Relaxed structures: ZrO2

Films of ZrO2 with (101) faces were cut to different thicknesses. Each has the bulk's composition, and bare surfaces. The in-plane lattice was held at the bulk's, and all atoms relaxed.

The (101) surface of ZrO2 (P42/nmc), 5.9 Å film, relaxed in r2SCAN:
12
Lattice="6.3481 0 0 0 3.6013 0 0 0 17.7033" pbc="T T F"
O 3.131 1.801 6.583
O 0.263 0 6.71
Zr 1.189 1.801 7.341
Zr 4.23 0 7.509
O 5.218 1.801 8.071
O 2.347 0 8.291
O 0.997 1.801 9.412
O 4.474 0 9.632
Zr 5.462 1.801 10.194
Zr 2.155 0 10.363
O 3.081 1.801 10.993
O 0.213 0 11.12

The (101) surface of ZrO2 (P42/nmc), 5.9 Å film, relaxed in r2SCAN+D3(BJ):
12
Lattice="6.3228 0 0 0 3.5926 0 0 0 17.7033" pbc="T T F"
O 3.127 1.796 6.583
O 0.242 0 6.707
Zr 1.181 1.796 7.35
Zr 4.225 0 7.499
O 5.209 1.796 8.079
O 2.328 0 8.28
O 1.002 1.796 9.423
O 4.444 0 9.624
Zr 5.428 1.796 10.204
Zr 2.15 0 10.354
O 3.089 1.796 10.997
O 0.203 0 11.12

The (101) surface of ZrO2 (P42/nmc), 8.8 Å film, relaxed in r2SCAN:
18
Lattice="6.3481 0 0 0 3.6013 0 0 0 20.6515" pbc="T T F"
O 3.092 1.801 6.544
O 0.287 0 6.735
Zr 1.21 1.801 7.349
Zr 4.257 0 7.491
O 5.18 1.801 8.027
O 2.4 0 8.309
O 0.995 1.801 9.455
O 4.532 0 9.688
Zr 5.448 1.801 10.265
Zr 2.185 0 10.387
O 3.101 1.801 10.963
O 0.29 0 11.196
O 5.233 1.801 12.342
O 2.452 0 12.624
Zr 3.375 1.801 13.161
Zr 0.074 0 13.303
O 0.997 1.801 13.916
O 4.541 0 14.107

The (101) surface of ZrO2 (P42/nmc), 8.8 Å film, relaxed in r2SCAN+D3(BJ):
18
Lattice="6.3228 0 0 0 3.5926 0 0 0 20.6515" pbc="T T F"
O 3.089 1.796 6.545
O 0.271 0 6.731
Zr 1.203 1.796 7.355
Zr 4.25 0 7.485
O 5.17 1.796 8.037
O 2.382 0 8.3
O 0.998 1.796 9.461
O 4.503 0 9.686
Zr 5.421 1.796 10.272
Zr 2.181 0 10.379
O 3.099 1.796 10.966
O 0.281 0 11.19
O 5.22 1.796 12.352
O 2.432 0 12.615
Zr 3.352 1.796 13.166
Zr 0.076 0 13.296
O 1.008 1.796 13.921
O 4.513 0 14.107

The (101) surface of ZrO2 (P42/nmc), 11.8 Å film, relaxed in r2SCAN:
24
Lattice="6.3481 0 0 0 3.6013 0 0 0 23.5996" pbc="T T F"
O 3.089 1.801 6.539
O 0.277 0 6.741
Zr 1.213 1.801 7.349
Zr 4.273 0 7.487
O 5.17 1.801 8.034
O 2.408 0 8.305
O 0.983 1.801 9.443
O 4.554 0 9.696
Zr 5.449 1.801 10.283
Zr 2.21 0 10.366
O 3.108 1.801 10.924
O 0.323 0 11.205
O 5.25 1.801 12.395
O 2.465 0 12.676
Zr 3.363 1.801 13.234
Zr 0.124 0 13.316
O 1.018 1.801 13.903
O 4.59 0 14.157
O 3.165 1.801 15.295
O 0.403 0 15.566
Zr 1.3 1.801 16.113
Zr 4.36 0 16.251
O 5.296 1.801 16.859
O 2.484 0 17.061

The (101) surface of ZrO2 (P42/nmc), 11.8 Å film, relaxed in r2SCAN+D3(BJ):
24
Lattice="6.3228 0 0 0 3.5926 0 0 0 23.5996" pbc="T T F"
O 3.089 1.796 6.543
O 0.265 0 6.739
Zr 1.208 1.796 7.358
Zr 4.265 0 7.485
O 5.163 1.796 8.045
O 2.392 0 8.3
O 0.989 1.796 9.451
O 4.527 0 9.696
Zr 5.425 1.796 10.291
Zr 2.206 0 10.362
O 3.106 1.796 10.93
O 0.314 0 11.199
O 5.236 1.796 12.401
O 2.445 0 12.669
Zr 3.345 1.796 13.237
Zr 0.126 0 13.309
O 1.024 1.796 13.904
O 4.561 0 14.148
O 3.159 1.796 15.3
O 0.388 0 15.555
Zr 1.285 1.796 16.115
Zr 4.343 0 16.242
O 5.286 1.796 16.861
O 2.462 0 17.057

The (101) surface of ZrO2 (P42/nmc), 14.7 Å film, relaxed in r2SCAN:
30
Lattice="6.3481 0 0 0 3.6013 0 0 0 26.5478" pbc="T T F"
O 3.082 1.801 6.532
O 0.27 0 6.739
Zr 1.207 1.801 7.346
Zr 4.27 0 7.479
O 5.161 1.801 8.029
O 2.406 0 8.301
O 0.977 1.801 9.436
O 4.552 0 9.697
Zr 5.445 1.801 10.284
Zr 2.219 0 10.359
O 3.099 1.801 10.924
O 0.331 0 11.203
O 5.236 1.801 12.382
O 2.489 0 12.686
Zr 0.149 0 13.293
Zr 3.365 1.801 13.254
O 1.024 1.801 13.862
O 4.626 0 14.166
O 3.183 1.801 15.345
O 0.415 0 15.624
Zr 1.295 1.801 16.189
Zr 4.417 0 16.264
O 5.31 1.801 16.851
O 2.536 0 17.111
O 1.107 1.801 18.247
O 4.701 0 18.519
Zr 5.591 1.801 19.068
Zr 2.306 0 19.202
O 3.243 1.801 19.809
O 0.431 0 20.016

The (101) surface of ZrO2 (P42/nmc), 14.7 Å film, relaxed in PBEsol:
30
Lattice="6.2969 0 0 0 3.5845 0 0 0 26.5478" pbc="T T F"
O 3.096 1.792 6.579
O 0.271 0 6.764
Zr 1.211 1.792 7.387
Zr 4.261 0 7.51
O 5.165 1.792 8.069
O 2.383 0 8.314
O 1.004 1.792 9.474
O 4.506 0 9.704
Zr 5.41 1.792 10.304
Zr 2.214 0 10.371
O 3.106 1.792 10.948
O 0.316 0 11.199
O 5.218 1.792 12.402
O 2.45 0 12.676
Zr 0.149 0 13.291
Zr 3.336 1.792 13.256
O 1.036 1.792 13.872
O 4.564 0 14.145
O 3.17 1.792 15.349
O 0.379 0 15.6
Zr 4.372 0 16.244
Zr 1.271 1.792 16.177
O 5.276 1.792 16.844
O 2.481 0 17.074
O 1.102 1.792 18.234
O 4.617 0 18.479
Zr 5.522 1.792 19.038
Zr 2.274 0 19.16
O 3.214 1.792 19.784
O 0.389 0 19.968

The (101) surface of ZrO2 (P42/nmc), 14.7 Å film, relaxed in r2SCAN+D3(BJ):
30
Lattice="6.3228 0 0 0 3.5926 0 0 0 26.5478" pbc="T T F"
O 3.084 1.796 6.54
O 0.261 0 6.74
Zr 1.205 1.796 7.359
Zr 4.265 0 7.481
O 5.156 1.796 8.043
O 2.393 0 8.299
O 0.986 1.796 9.449
O 4.527 0 9.7
Zr 5.424 1.796 10.294
Zr 2.216 0 10.359
O 3.099 1.796 10.933
O 0.324 0 11.2
O 5.225 1.796 12.391
O 2.47 0 12.681
Zr 0.151 0 13.29
Zr 3.349 1.796 13.258
O 1.029 1.796 13.867
O 4.598 0 14.157
O 3.175 1.796 15.347
O 0.4 0 15.615
Zr 1.283 1.796 16.189
Zr 4.399 0 16.254
O 5.295 1.796 16.848
O 2.514 0 17.099
O 1.106 1.796 18.248
O 4.666 0 18.504
Zr 5.557 1.796 19.066
Zr 2.294 0 19.189
O 3.238 1.796 19.808
O 0.416 0 20.008
